Ba3Sr3V2N6 (P-6)

Ba3Sr3V2N6 was built from Ba3Sr3Mn2N6 (P-6; itself made from Ba3CrN3 by substitution) by replacing Mn by V. The last PBEsol run on this cell left a force of 0.07 eV/Å, so it isn't at rest in the electronic state that this run found.

How was it computed?
Structure relaxed by PBEsol in the program VASP. Relaxed separately: the machine-learned potential PET-OMat-S.

Computing times, on virtual CPUs of a shared server
Method | k-points | One run
PBEsol (VASP) | 5×5×6 | 2.8 min on 12 CPUs
PET-OMat-S | n/a | under 1 s on 1 CPU
One run is the wall time to compute the 14-atom cell from scratch, at fixed geometry with those k-points, plus any analysis of its bands, orbitals and charges, which differs between methods.

The density of states is a broadened average over interpolated bands, and can be 20% or more from the value at the Fermi level itself. The spins were started parallel, and another order may lie lower.

Where are the atoms?
Hexagonal, P-6 (No. 174), with a = 8.179 Å, c = 5.279 Å
N 3j (0.1303, 0.4377, 0), 3k (0.4393, 0.3143, 1/2)
V 1f (2/3, 1/3, 1/2), 1c (1/3, 2/3, 0)
Sr 3j (0.3832, 0.3098, 0)
Ba 3k (0.0792, 0.3467, 1/2)

What does the calculation predict?
Property | PBEsol | PET-OMat-S
Formation energy (eV/atom) | −0.917 | −0.886
Spin moment per atom (μB) | 0.04 | n/a
Volume per atom (Å³) | 21.85 | 22.98
Bulk modulus (GPa) | n/a | 29
Density of states within 0.4 eV of E_F (states/eV per atom) | 0.35 | n/a

It has no band gap in PBEsol.

What is known of its stability?
At 0 K, PET-OMat-S finds no imaginary vibration in a supercell of 28 atoms.